Relaxed structures from a DFT study of Nb on Ge's site in GeTe (R3m)

They can include metastable forms and reference structures, such as a clean host or a free molecule. Learned potentials proposed many of the starting structures, and made any amorphous part.

A periodic cell (Ge49NbTe50, charge +3), relaxed in r2SCAN+rVV10:
100
Lattice="10.4285 -6.0209 -7.205 0 12.0418 -7.205 10.4285 6.0209 7.205" pbc="T T T"
Ge 10.44 3.609 -10.895
Ge 8.352 7.238 -10.882
Ge 12.531 7.236 -10.887
Te 10.443 -1.184 -9.422
Te 8.369 2.41 -9.422
Te 12.515 2.412 -9.424
Te 6.278 6.036 -9.417
Te 10.442 6.028 -9.397
Te 14.609 6.037 -9.423
Te 4.199 9.626 -9.429
Te 8.353 9.643 -9.412
Te 12.536 9.643 -9.418
Te 16.684 9.628 -9.429
Ge 10.443 1.216 -7.284
Ge 8.387 4.834 -7.29
Ge 12.5 4.835 -7.289
Ge 6.28 8.422 -7.291
Ge 10.445 8.374 -7.3
Ge 14.608 8.423 -7.293
Te 10.44 -3.767 -6.013
Te 1.96 10.925 -6.005
Te 18.922 10.926 -6.009
Te 8.351 -0.015 -5.82
Te 12.535 -0.015 -5.821
Te 6.248 3.609 -5.802
Te 10.443 3.616 -5.817
Te 14.638 3.607 -5.802
Te 4.166 7.237 -5.824
Te 8.359 7.224 -5.824
Te 12.531 7.224 -5.823
Te 16.719 7.236 -5.826
Te 6.262 10.852 -5.821
Te 10.443 10.855 -5.804
Te 14.625 10.85 -5.821
Ge 4.357 2.51 -3.777
Ge 16.532 2.508 -3.776
Ge 10.444 13.046 -3.794
Ge 6.282 -1.193 -3.686
Ge 10.442 -1.171 -3.67
Ge 14.606 -1.192 -3.692
Ge 8.384 2.431 -3.657
Ge 12.505 2.426 -3.656
Ge 2.101 6.026 -3.69
Ge 6.293 6.049 -3.658
Ge 10.447 6.035 -3.661
Ge 14.597 6.045 -3.655
Ge 18.784 6.025 -3.69
Ge 4.189 9.634 -3.674
Ge 8.35 9.616 -3.661
Ge 12.537 9.614 -3.662
Ge 16.698 9.633 -3.674
Ge 6.261 13.242 -3.694
Ge 14.625 13.239 -3.693
Te 6.282 1.227 -2.222
Te 10.444 1.202 -2.197
Te 14.606 1.224 -2.221
Te 4.202 4.826 -2.225
Te 8.365 4.834 -2.202
Te 12.527 4.829 -2.2
Te 16.686 4.824 -2.223
Te 6.256 8.446 -2.202
Te 10.444 8.437 -2.204
Te 14.633 8.445 -2.202
Te 8.361 12.033 -2.232
Te 12.526 12.029 -2.23
Te 2.066 1.175 -2.126
Te 18.824 1.174 -2.124
Te 10.441 15.71 -2.131
Ge 4.208 0.014 -0.074
Ge 16.675 0.017 -0.077
Ge 2.121 3.628 -0.083
Ge 6.264 3.622 -0.073
Ge 14.623 3.621 -0.071
Ge 18.762 3.63 -0.083
Ge 4.202 7.215 -0.053
Ge 8.377 7.229 -0.059
Ge 12.508 7.225 -0.058
Ge 16.683 7.215 -0.052
Ge 6.3 10.84 -0.057
Ge 14.583 10.84 -0.055
Ge 10.443 10.858 -0.077
Ge 8.355 14.437 -0.084
Ge 12.527 14.437 -0.081
Ge 8.349 0.028 -0.043
Ge 12.538 0.024 -0.045
Ge 10.442 3.65 -0.049
Te 4.186 2.415 1.395
Te 16.7 2.416 1.398
Te 8.354 2.46 1.415
Te 12.532 2.456 1.411
Te 6.3 6.014 1.406
Te 10.443 6.037 1.405
Te 14.587 6.01 1.408
Te 8.39 9.638 1.405
Te 12.495 9.634 1.407
Te 10.44 13.258 1.394
Ge 8.324 4.787 3.561
Ge 12.561 4.784 3.561
Ge 10.446 8.453 3.595
Nb 10.443 6.032 6.644

A periodic cell (Ge49NbTe50, charge +1, atomic moments summing to 1.4 μB), relaxed in r2SCAN+rVV10:
100
Lattice="10.4285 -6.0209 -7.205 0 12.0418 -7.205 10.4285 6.0209 7.205" pbc="T T T"
Ge 10.427 3.613 -10.874
Ge 8.349 7.22 -10.867
Ge 12.512 7.221 -10.863
Te 10.436 -1.193 -9.409
Te 8.349 2.413 -9.393
Te 12.515 2.419 -9.391
Te 6.263 6.022 -9.391
Te 10.432 6.023 -9.38
Te 14.6 6.026 -9.39
Te 4.182 9.635 -9.406
Te 8.349 9.634 -9.387
Te 12.522 9.632 -9.393
Te 16.689 9.634 -9.396
Ge 10.432 1.198 -7.263
Ge 8.345 4.811 -7.254
Ge 6.257 8.43 -7.265
Ge 10.428 8.393 -7.256
Ge 14.6 8.429 -7.258
Ge 12.506 4.814 -7.25
Te 10.441 -3.724 -5.913
Te 1.998 10.901 -5.905
Te 18.831 10.873 -5.889
Te 8.347 -0.012 -5.792
Te 12.518 -0.016 -5.79
Te 6.243 3.605 -5.772
Te 10.433 3.606 -5.793
Te 14.624 3.604 -5.762
Te 4.169 7.232 -5.797
Te 8.343 7.22 -5.797
Te 12.521 7.221 -5.79
Te 16.692 7.232 -5.792
Te 6.248 10.845 -5.791
Te 14.61 10.842 -5.786
Te 10.432 10.854 -5.766
Ge 6.27 -1.21 -3.652
Ge 14.598 -1.206 -3.659
Ge 4.232 2.442 -3.66
Ge 16.584 2.452 -3.692
Ge 2.086 6.034 -3.655
Ge 18.775 6.023 -3.656
Ge 4.183 9.628 -3.65
Ge 16.679 9.626 -3.653
Ge 10.419 13.105 -3.712
Ge 6.248 13.242 -3.66
Ge 14.613 13.242 -3.656
Ge 10.43 -1.185 -3.646
Ge 8.348 2.415 -3.639
Ge 12.503 2.415 -3.639
Ge 6.26 6.023 -3.639
Ge 10.43 6.024 -3.643
Ge 14.598 6.028 -3.632
Ge 8.336 9.617 -3.643
Ge 12.526 9.618 -3.635
Te 2.022 1.163 -2.193
Te 6.267 1.214 -2.183
Te 10.429 1.197 -2.176
Te 14.59 1.211 -2.19
Te 4.181 4.826 -2.183
Te 8.345 4.821 -2.181
Te 12.515 4.822 -2.179
Te 16.687 4.813 -2.187
Te 6.248 8.433 -2.176
Te 10.432 8.432 -2.18
Te 14.617 8.434 -2.173
Te 8.341 12.023 -2.197
Te 12.513 12.034 -2.194
Te 10.483 15.714 -2.153
Te 18.853 1.215 -2.15
Ge 4.181 -0.003 -0.053
Ge 2.092 3.617 -0.055
Ge 10.431 10.85 -0.05
Ge 8.337 0.016 -0.029
Ge 12.518 0.01 -0.033
Ge 16.672 -0.016 -0.041
Ge 6.252 3.61 -0.045
Ge 10.431 3.62 -0.035
Ge 14.609 3.611 -0.047
Ge 18.767 3.611 -0.037
Ge 4.185 7.212 -0.03
Ge 8.351 7.224 -0.038
Ge 12.514 7.227 -0.042
Ge 16.683 7.222 -0.036
Ge 6.267 10.835 -0.037
Ge 14.596 10.836 -0.04
Ge 12.513 14.447 -0.034
Ge 8.325 14.45 -0.042
Te 4.174 2.407 1.414
Te 8.344 2.433 1.433
Te 12.519 2.422 1.42
Te 16.686 2.407 1.421
Te 6.278 6.012 1.432
Te 10.435 6.029 1.417
Te 14.595 6.017 1.42
Te 8.359 9.636 1.419
Te 12.505 9.637 1.421
Te 10.429 13.25 1.421
Ge 12.558 4.808 3.505
Ge 10.445 8.464 3.508
Ge 8.357 4.819 3.605
Nb 10.397 5.995 6.816

A periodic cell (Ge49NbTe50, charge -2, atomic moments summing to 0.7 μB), relaxed in r2SCAN+rVV10:
100
Lattice="10.4285 -6.0209 -7.205 0 12.0418 -7.205 10.4285 6.0209 7.205" pbc="T T T"
Ge 10.492 3.619 -10.82
Ge 8.399 7.23 -10.816
Ge 12.566 7.208 -10.821
Te 10.422 -1.241 -9.395
Te 8.378 2.405 -9.368
Te 6.285 6.042 -9.383
Te 8.36 9.645 -9.366
Te 12.554 9.64 -9.361
Te 4.168 9.658 -9.396
Te 16.718 9.675 -9.39
Te 12.548 2.392 -9.318
Te 10.477 6.017 -9.333
Te 14.654 6.024 -9.308
Ge 4.205 4.896 -7.28
Ge 6.327 1.214 -7.166
Ge 10.392 1.214 -7.189
Ge 8.357 4.832 -7.212
Ge 12.516 4.843 -7.234
Ge 10.445 8.437 -7.207
Ge 6.225 8.464 -7.247
Ge 14.597 8.493 -7.188
Ge 12.565 12.02 -7.168
Te 1.865 11 -5.997
Te 10.429 3.64 -5.755
Te 4.138 7.299 -5.792
Te 8.328 7.254 -5.76
Te 6.196 10.853 -5.801
Te 8.349 0.021 -5.701
Te 12.521 0.026 -5.741
Te 14.612 3.631 -5.742
Te 6.245 3.653 -5.742
Te 12.508 7.24 -5.749
Te 16.693 7.254 -5.749
Te 10.406 10.861 -5.738
Te 14.609 10.861 -5.708
Te 10.611 -3.68 -5.617
Te 18.945 10.775 -5.648
Ge 8.341 2.266 -3.774
Ge 12.661 9.743 -3.756
Ge 6.298 -1.235 -3.699
Ge 16.607 2.486 -3.717
Ge 14.707 13.278 -3.745
Ge 10.453 -1.176 -3.61
Ge 14.635 -1.181 -3.643
Ge 4.187 2.444 -3.602
Ge 12.568 2.397 -3.594
Ge 2.058 6.02 -3.618
Ge 6.282 6.038 -3.606
Ge 14.669 6.027 -3.599
Ge 18.794 6.006 -3.644
Ge 10.428 6.05 -3.597
Ge 16.702 9.643 -3.621
Ge 4.167 9.657 -3.617
Ge 8.366 9.65 -3.602
Ge 10.449 13.232 -3.612
Ge 6.258 13.293 -3.609
Te 1.93 1.211 -2.151
Te 6.245 1.226 -2.175
Te 10.428 1.203 -2.167
Te 8.337 4.834 -2.165
Te 6.231 8.469 -2.157
Te 10.435 8.465 -2.169
Te 14.635 8.472 -2.17
Te 12.518 12.074 -2.176
Te 14.637 1.221 -2.149
Te 4.163 4.836 -2.147
Te 12.535 4.835 -2.149
Te 16.713 4.813 -2.145
Te 8.349 12.072 -2.144
Te 10.37 15.812 -2.145
Nb 20.397 0.313 -0.314
Ge 19.101 2.729 -0.211
Ge 4.117 0.009 -0.091
Ge 8.314 -0.038 -0.079
Ge 17.569 0.29 -0.128
Ge 6.281 3.594 -0.11
Ge 10.463 3.588 -0.096
Ge 8.408 7.21 -0.147
Ge 12.57 7.233 -0.092
Ge 10.481 10.884 -0.109
Ge 12.497 14.539 -0.088
Ge 2.129 3.641 0.027
Ge 14.69 3.584 0.035
Ge 4.188 7.247 -0.02
Ge 6.276 10.866 -0.025
Ge 8.366 14.452 0.01
Te 10.475 6.018 1.344
Te 4.209 2.414 1.426
Te 8.353 2.365 1.36
Te 12.521 2.418 1.448
Te 6.292 6.01 1.389
Te 14.615 6.038 1.447
Te 8.388 9.651 1.385
Te 12.575 9.681 1.364
Te 10.453 13.264 1.426
Te 16.687 2.453 1.609
Ge 8.304 4.657 3.307
Ge 10.541 8.55 3.286
Ge 12.51 4.846 3.572
Te 8.528 7.122 4.511

A periodic cell (Ge49NbTe50, charge -3), relaxed in r2SCAN+rVV10:
100
Lattice="10.4285 -6.0209 -7.205 0 12.0418 -7.205 10.4285 6.0209 7.205" pbc="T T T"
Ge 10.466 3.616 -10.808
Ge 12.494 7.221 -10.85
Ge 8.363 7.266 -10.809
Te 10.484 -1.097 -9.425
Te 14.574 6.021 -9.359
Te 4.274 9.638 -9.423
Te 12.494 9.629 -9.354
Te 8.347 2.42 -9.327
Te 12.541 2.428 -9.318
Te 6.259 6.035 -9.332
Te 10.445 6.039 -9.306
Te 8.361 9.659 -9.327
Te 16.528 9.544 -9.232
Ge 8.344 -2.336 -7.186
Ge 10.468 1.236 -7.202
Ge 6.314 1.26 -7.218
Ge 8.354 4.832 -7.192
Ge 12.474 4.822 -7.183
Ge 4.234 4.862 -7.241
Ge 2.141 8.397 -7.207
Ge 10.418 8.388 -7.188
Ge 14.615 8.445 -7.158
Ge 6.295 8.461 -7.21
Ge 16.652 4.878 -7.146
Ge 12.551 11.99 -7.142
Te 10.333 -3.856 -5.977
Te 1.816 10.879 -5.984
Te 12.493 -0.055 -5.751
Te 6.189 10.859 -5.754
Te 8.373 0.105 -5.698
Te 6.266 3.638 -5.725
Te 10.42 3.621 -5.713
Te 14.591 3.582 -5.711
Te 4.257 7.221 -5.717
Te 8.333 7.23 -5.72
Te 12.434 7.186 -5.684
Te 16.648 7.243 -5.691
Te 14.587 10.808 -5.686
Te 10.391 10.858 -5.716
Te 18.814 10.868 -5.377
Ge 12.631 9.685 -3.757
Ge 6.345 -1.284 -3.727
Ge 16.574 2.459 -3.675
Ge 2.07 6.148 -3.713
Ge 14.703 6.107 -3.748
Ge 18.781 6.08 -3.661
Ge 10.408 13.111 -3.692
Ge 14.647 13.239 -3.659
Ge 10.438 -1.19 -3.61
Ge 14.61 -1.211 -3.599
Ge 4.184 2.42 -3.583
Ge 8.319 2.388 -3.558
Ge 12.526 2.405 -3.562
Ge 6.222 6.026 -3.562
Ge 10.449 6.045 -3.551
Ge 4.175 9.649 -3.615
Ge 16.641 9.616 -3.572
Ge 8.332 9.659 -3.568
Ge 6.241 13.267 -3.608
Te 1.999 1.167 -2.174
Te 18.952 1.673 -2.175
Te 16.679 4.863 -2.193
Te 12.534 12.025 -2.201
Te 10.896 15.592 -2.192
Te 6.229 1.193 -2.119
Te 10.414 1.178 -2.113
Te 14.61 1.199 -2.124
Te 4.138 4.821 -2.126
Te 8.31 4.816 -2.079
Te 12.51 4.809 -2.12
Te 10.407 8.448 -2.121
Te 14.578 8.432 -2.144
Te 6.214 8.453 -2.114
Te 8.331 12.068 -2.136
Ge 17.533 -0.107 -0.296
Ge 8.675 15.214 -0.259
Ge 4.077 -0.012 -0.048
Ge 8.297 0.093 0.005
Ge 2.023 3.555 -0.04
Ge 6.251 3.614 -0.031
Ge 14.677 3.62 -0.018
Ge 10.461 3.661 -0.018
Ge 4.225 7.154 0.005
Ge 8.389 7.237 -0.019
Ge 12.471 7.227 -0.034
Ge 10.451 10.928 -0.024
Te 4.114 2.384 1.433
Te 12.556 2.424 1.445
Te 16.742 2.423 1.449
Te 14.637 6.067 1.414
Te 12.55 9.68 1.405
Te 10.46 13.314 1.444
Te 8.334 2.442 1.481
Te 6.272 6.017 1.485
Te 10.437 6.042 1.5
Te 8.367 9.681 1.45
Ge 12.731 4.853 3.432
Ge 10.562 8.622 3.429
Ge 8.573 4.957 4.327
Nb 9.842 5.688 6.674

A periodic cell (Ge49NbTe50, atomic moments summing to 2 μB), relaxed in r2SCAN+rVV10:
100
Lattice="10.4285 -6.0209 -7.205 0 12.0418 -7.205 10.4285 6.0209 7.205" pbc="T T T"
Ge 10.433 3.62 -10.86
Ge 8.36 7.231 -10.857
Ge 12.505 7.229 -10.858
Te 10.435 -1.209 -9.395
Te 8.353 2.409 -9.382
Te 12.515 2.409 -9.383
Te 6.267 6.021 -9.385
Te 10.433 6.024 -9.381
Te 14.601 6.018 -9.384
Te 4.173 9.639 -9.399
Te 8.352 9.637 -9.381
Te 12.513 9.638 -9.379
Te 16.693 9.638 -9.398
Ge 10.433 1.201 -7.251
Ge 6.256 8.431 -7.253
Ge 14.611 8.434 -7.252
Ge 8.364 -2.393 -7.222
Ge 12.502 -2.391 -7.223
Ge 8.349 4.819 -7.239
Ge 12.519 4.822 -7.241
Ge 10.434 8.423 -7.24
Ge 2.104 8.453 -7.232
Te 10.435 -3.676 -5.838
Te 8.349 -0.006 -5.78
Te 12.52 -0.005 -5.78
Te 6.251 3.606 -5.758
Te 10.435 3.604 -5.786
Te 14.617 3.606 -5.76
Te 4.171 7.234 -5.778
Te 8.344 7.221 -5.784
Te 12.525 7.222 -5.784
Te 16.7 7.234 -5.782
Te 6.257 10.836 -5.786
Te 14.612 10.838 -5.789
Te 2.053 10.871 -5.844
Te 10.434 10.856 -5.758
Te 18.831 10.877 -5.847
Ge 6.268 -1.207 -3.644
Ge 10.432 -1.183 -3.642
Ge 14.598 -1.208 -3.641
Ge 4.205 2.431 -3.631
Ge 8.347 2.42 -3.624
Ge 12.521 2.42 -3.624
Ge 16.668 2.428 -3.627
Ge 2.083 6.029 -3.64
Ge 6.259 6.03 -3.63
Ge 10.434 6.026 -3.637
Ge 14.608 6.029 -3.631
Ge 18.781 6.03 -3.638
Ge 4.184 9.633 -3.643
Ge 8.342 9.637 -3.632
Ge 12.525 9.638 -3.633
Ge 16.681 9.635 -3.643
Ge 10.434 13.204 -3.65
Ge 14.617 13.25 -3.64
Ge 6.248 13.251 -3.642
Te 2.007 1.148 -2.189
Te 18.871 1.144 -2.184
Te 6.264 1.205 -2.175
Te 10.436 1.199 -2.161
Te 14.606 1.204 -2.172
Te 4.177 4.819 -2.171
Te 8.344 4.817 -2.171
Te 12.525 4.818 -2.17
Te 16.69 4.818 -2.17
Te 6.25 8.433 -2.173
Te 10.436 8.432 -2.178
Te 14.616 8.432 -2.169
Te 8.348 12.038 -2.177
Te 12.52 12.037 -2.176
Te 10.435 15.757 -2.184
Ge 4.182 -0.01 -0.024
Ge 8.349 0.013 -0.035
Ge 12.515 0.014 -0.034
Ge 16.691 -0.01 -0.022
Ge 6.248 3.608 -0.039
Ge 10.434 3.61 -0.04
Ge 14.617 3.607 -0.037
Ge 4.181 7.229 -0.033
Ge 8.343 7.239 -0.042
Ge 12.523 7.239 -0.04
Ge 16.683 7.226 -0.03
Ge 6.263 10.844 -0.035
Ge 14.602 10.845 -0.033
Ge 10.433 10.864 -0.042
Ge 8.337 14.478 -0.025
Te 4.173 2.407 1.432
Te 8.347 2.419 1.427
Te 12.52 2.417 1.425
Te 16.697 2.404 1.432
Te 6.269 6.011 1.423
Te 10.433 6.024 1.411
Te 14.597 6.011 1.424
Te 8.355 9.64 1.424
Te 12.512 9.639 1.424
Te 10.436 13.252 1.423
Ge 8.335 4.808 3.502
Ge 12.533 4.808 3.5
Ge 10.435 8.446 3.503
Nb 10.445 6.014 6.936

A periodic cell (Ge49NbTe50, charge +2, atomic moments summing to 0.7 μB), relaxed in r2SCAN+rVV10:
100
Lattice="10.4285 -6.0209 -7.205 0 12.0418 -7.205 10.4285 6.0209 7.205" pbc="T T T"
Ge 10.442 3.617 -10.88
Ge 8.358 7.234 -10.87
Ge 12.53 7.233 -10.876
Te 10.456 -1.19 -9.408
Te 8.372 2.411 -9.411
Te 12.522 2.42 -9.407
Te 6.277 6.03 -9.399
Te 10.449 6.03 -9.384
Te 14.612 6.033 -9.404
Te 4.2 9.631 -9.423
Te 8.36 9.647 -9.395
Te 12.539 9.641 -9.407
Te 16.699 9.624 -9.41
Ge 10.447 1.214 -7.268
Ge 8.37 4.829 -7.272
Ge 12.498 4.837 -7.265
Ge 6.275 8.428 -7.284
Ge 10.441 8.4 -7.275
Ge 14.613 8.43 -7.271
Te 1.968 10.921 -5.963
Te 10.46 -3.724 -5.949
Te 18.891 10.897 -5.949
Te 8.359 -0.005 -5.804
Te 12.537 -0.005 -5.795
Te 6.253 3.615 -5.786
Te 10.441 3.62 -5.799
Te 14.641 3.612 -5.776
Te 4.173 7.243 -5.812
Te 8.359 7.227 -5.813
Te 12.53 7.232 -5.802
Te 16.714 7.242 -5.801
Te 6.261 10.848 -5.803
Te 14.626 10.849 -5.803
Te 10.444 10.864 -5.778
Ge 16.537 2.509 -3.76
Ge 6.282 -1.194 -3.664
Ge 10.445 -1.171 -3.654
Ge 14.616 -1.196 -3.675
Ge 4.301 2.491 -3.714
Ge 2.105 6.038 -3.674
Ge 18.793 6.023 -3.678
Ge 4.197 9.636 -3.656
Ge 8.353 9.622 -3.652
Ge 16.694 9.633 -3.659
Ge 10.437 13.1 -3.731
Ge 6.26 13.239 -3.677
Ge 14.628 13.245 -3.67
Ge 8.371 2.428 -3.636
Ge 12.506 2.425 -3.643
Ge 6.287 6.042 -3.649
Ge 10.446 6.033 -3.649
Ge 14.605 6.047 -3.645
Ge 12.535 9.629 -3.641
Te 2.086 1.134 -2.157
Te 6.273 1.228 -2.194
Te 10.444 1.206 -2.178
Te 14.607 1.223 -2.208
Te 4.205 4.838 -2.205
Te 8.364 4.833 -2.185
Te 12.53 4.832 -2.188
Te 16.694 4.83 -2.212
Te 6.262 8.444 -2.189
Te 10.447 8.438 -2.189
Te 14.631 8.449 -2.185
Te 8.356 12.026 -2.212
Te 12.524 12.044 -2.204
Te 10.501 15.715 -2.161
Te 18.825 1.18 -2.12
Ge 4.201 0.015 -0.057
Ge 16.684 0.011 -0.051
Ge 2.111 3.639 -0.069
Ge 6.263 3.623 -0.053
Ge 14.626 3.619 -0.059
Ge 18.782 3.626 -0.053
Ge 10.444 10.859 -0.06
Ge 8.348 14.443 -0.072
Ge 12.523 14.443 -0.065
Ge 8.353 0.018 -0.029
Ge 12.533 0.018 -0.041
Ge 10.448 3.638 -0.039
Ge 4.205 7.216 -0.037
Ge 8.373 7.232 -0.041
Ge 12.519 7.227 -0.049
Ge 16.695 7.228 -0.045
Ge 6.296 10.848 -0.044
Ge 14.595 10.844 -0.042
Te 4.186 2.416 1.406
Te 12.537 2.431 1.411
Te 16.704 2.418 1.419
Te 8.358 2.454 1.43
Te 6.297 6.02 1.423
Te 10.451 6.033 1.416
Te 14.61 6.023 1.408
Te 8.383 9.643 1.417
Te 12.502 9.633 1.424
Te 10.444 13.261 1.405
Ge 12.584 4.791 3.489
Ge 8.368 4.77 3.587
Ge 10.479 8.436 3.604
Nb 10.402 6.049 6.724

A periodic cell (Ge24NbTe25, charge +3), relaxed in HSE06:
50
Lattice="0 0 -10.8076 10.4285 6.0209 -3.6025 0 -12.0418 -3.6025" pbc="T T T"
Ge 8.331 -4.851 -14.409
Ge 10.408 -1.188 -14.398
Te 0.034 -9.776 -13.201
Te 8.527 4.919 -13.109
Te 2.1 -6.061 -12.96
Te 4.208 -2.425 -12.951
Te 6.307 1.229 -12.969
Te 6.287 -6.035 -12.923
Te 8.368 -2.421 -12.912
Ge 6.11 -3.567 -10.941
Ge 4.187 0.035 -10.86
Ge 4.136 -7.241 -10.82
Ge 2.045 -3.664 -10.849
Ge 10.405 -3.625 -10.823
Ge 8.295 -0.009 -10.842
Ge 6.222 3.589 -10.838
Ge 10.396 3.615 -10.807
Te 1.983 -1.111 -9.6
Te 4.17 -4.793 -9.365
Te 6.233 -1.177 -9.358
Te 2.09 -8.454 -9.297
Te 0.023 -4.824 -9.328
Te 4.194 2.417 -9.338
Te 8.349 2.437 -9.32
Te 8.386 -4.837 -9.247
Ge 10.398 1.052 -7.336
Ge 8.322 4.801 -7.253
Ge 2.078 -6.016 -7.222
Ge 6.267 -6.015 -7.228
Ge 4.18 -2.44 -7.192
Ge 8.284 -2.424 -7.246
Ge 2.056 1.182 -7.186
Ge 6.229 1.176 -7.218
Te 4.221 -7.199 -5.764
Te 8.367 -0.019 -5.762
Te 0.007 -7.189 -5.747
Te 2.091 -3.59 -5.708
Te 6.267 -3.595 -5.725
Te -0.001 -0.005 -5.679
Te 4.156 0.009 -5.694
Te 6.261 3.611 -5.718
Ge 4.325 2.494 -3.76
Ge 2.128 -8.439 -3.654
Ge 4.142 -4.858 -3.638
Ge 2.063 -1.22 -3.619
Ge 6.259 -1.218 -3.619
Ge 8.355 2.406 -3.627
Te 2.063 1.188 -2.114
Te 0.007 -2.366 -2.044
Nb 0.053 0.027 -0.488

A periodic cell (Ge24NbTe25, charge +2, net moment 1 μB), relaxed in HSE06:
50
Lattice="0 0 -10.8076 10.4285 6.0209 -3.6025 0 -12.0418 -3.6025" pbc="T T T"
Ge 6.231 -8.433 -14.442
Ge 8.328 -4.846 -14.425
Ge 10.406 -1.189 -14.414
Te 0.052 -9.729 -13.133
Te 8.479 4.882 -13.06
Te 2.101 -6.039 -12.951
Te 4.209 -2.414 -12.953
Te 6.297 1.227 -12.962
Te 4.197 -9.611 -12.939
Te 6.279 -6.031 -12.928
Te 8.372 -2.417 -12.925
Ge 6.067 -3.528 -10.961
Ge 2.034 -3.651 -10.855
Ge 4.168 0.039 -10.85
Ge 4.141 -7.25 -10.828
Ge 8.309 -0.015 -10.841
Ge 10.4 3.602 -10.821
Te 1.974 -1.109 -9.565
Te 4.163 -4.784 -9.374
Te 6.234 -1.168 -9.36
Te 2.09 -8.45 -9.308
Te 0.021 -4.821 -9.335
Te 8.348 2.43 -9.335
Te 8.379 -4.847 -9.239
Nb 10.416 -5.99 -7.638
Ge 10.4 1.046 -7.315
Ge 0.014 -9.688 -7.184
Ge 2.075 -6.017 -7.226
Ge 6.264 -6.027 -7.213
Ge 4.183 -2.443 -7.21
Ge 8.313 -2.423 -7.217
Ge 2.068 1.194 -7.204
Ge 6.219 1.18 -7.232
Ge 8.35 4.784 -7.232
Te 4.217 -7.195 -5.767
Te 8.359 -0.021 -5.755
Te 0.017 -7.2 -5.737
Te 2.098 -3.603 -5.728
Te 6.264 -3.595 -5.72
Te 0.011 -0.002 -5.702
Te 4.181 0.012 -5.72
Te 6.258 3.604 -5.716
Ge 2.072 -1.228 -3.692
Ge 4.313 2.477 -3.741
Ge 2.093 -8.424 -3.646
Ge 4.164 -4.857 -3.634
Ge 6.272 -1.222 -3.621
Ge 8.347 2.412 -3.628
Te 0.057 -2.348 -2.112
Te 2.07 1.135 -2.116

A periodic cell (Ge24NbTe25, charge +1, net moment 2 μB), relaxed in HSE06:
50
Lattice="0 0 -10.8076 10.4285 6.0209 -3.6025 0 -12.0418 -3.6025" pbc="T T T"
Ge 8.324 -4.858 -14.435
Ge 10.397 -1.18 -14.423
Te 0.047 -9.732 -13.105
Te 2.11 -6.045 -12.958
Te 4.21 -2.405 -12.951
Te 6.29 1.22 -12.955
Te 8.428 4.862 -13.011
Te 6.282 -6.027 -12.927
Te 8.363 -2.405 -12.937
Ge 6.14 -3.58 -10.895
Ge 10.425 -3.614 -10.883
Ge 4.168 -0.001 -10.858
Ge 8.307 -0.008 -10.853
Ge 4.154 -7.255 -10.846
Ge 2.056 -3.628 -10.836
Ge 6.241 3.598 -10.837
Ge 10.385 3.611 -10.833
Te 2.025 -1.121 -9.504
Te 4.18 -4.795 -9.355
Te 6.254 -1.176 -9.354
Te 2.111 -8.435 -9.323
Te 0.02 -4.814 -9.334
Te 8.432 -4.804 -9.315
Te 4.2 2.422 -9.335
Te 8.352 2.429 -9.323
Ge 10.404 1.083 -7.292
Ge 6.251 -6.054 -7.22
Ge 2.076 -6.014 -7.229
Ge 4.181 -2.455 -7.219
Ge 8.32 -2.434 -7.234
Ge 2.076 1.197 -7.225
Ge 6.227 1.201 -7.243
Ge 8.334 4.809 -7.237
Te 4.204 -7.211 -5.752
Te 8.372 -0.012 -5.753
Te 0.026 -7.198 -5.747
Te 2.101 -3.599 -5.734
Te 6.275 -3.601 -5.731
Te 0.019 0.005 -5.721
Te 4.182 0.018 -5.725
Te 6.269 3.618 -5.727
Nb 10.393 6 -3.952
Ge 2.087 -8.439 -3.654
Ge 2.087 -1.212 -3.681
Ge 4.207 2.424 -3.691
Ge 4.147 -4.848 -3.649
Ge 6.259 -1.221 -3.627
Ge 8.313 2.413 -3.618
Te 0.058 -2.341 -2.11
Te 2.034 1.169 -2.149

A periodic cell (Ge24NbTe25, net moment 3 μB), relaxed in HSE06:
50
Lattice="0 0 -10.8076 10.4285 6.0209 -3.6025 0 -12.0418 -3.6025" pbc="T T T"
Ge 8.32 -4.859 -14.453
Ge 10.393 -1.177 -14.441
Te 0.034 -9.672 -13.041
Te 2.109 -6.033 -12.96
Te 8.354 -2.411 -12.954
Te 6.281 1.212 -12.96
Te 8.408 4.85 -12.991
Te 6.264 -6.025 -12.948
Te 4.197 -2.404 -12.949
Ge 10.415 -3.616 -10.891
Ge 8.324 -0.007 -10.861
Ge 10.383 3.608 -10.851
Ge 4.159 -7.264 -10.845
Ge 2.096 -3.602 -10.823
Ge 6.2 -3.597 -10.84
Ge 4.165 -0.03 -10.837
Ge 6.242 3.6 -10.838
Te 8.426 -4.847 -9.363
Te 2.07 -1.16 -9.439
Te 6.264 -1.183 -9.356
Te 2.104 -8.433 -9.335
Te 0.021 -4.808 -9.346
Te 4.189 -4.801 -9.335
Te 4.193 2.419 -9.331
Te 8.346 2.413 -9.344
Ge 8.337 4.81 -7.298
Ge 6.253 -6.055 -7.213
Ge 2.072 -6.022 -7.234
Ge 4.18 -2.461 -7.239
Ge 8.362 -2.413 -7.222
Ge 10.418 1.142 -7.239
Ge 2.084 1.201 -7.248
Ge 6.222 1.209 -7.242
Te 4.192 -7.215 -5.756
Te 2.091 -3.605 -5.751
Te 0.019 -7.21 -5.746
Te 6.279 -3.604 -5.743
Te 0.013 0.003 -5.745
Te 4.179 0.012 -5.735
Te 8.371 0 -5.734
Te 6.269 3.618 -5.736
Nb 10.419 6.014 -3.865
Ge 4.156 -4.835 -3.657
Ge 2.08 -1.22 -3.689
Ge 4.192 2.415 -3.688
Ge 2.059 -8.427 -3.634
Ge 6.252 -1.22 -3.632
Ge 8.314 2.415 -3.612
Te 0.018 -2.325 -2.158
Te 2.016 1.159 -2.161
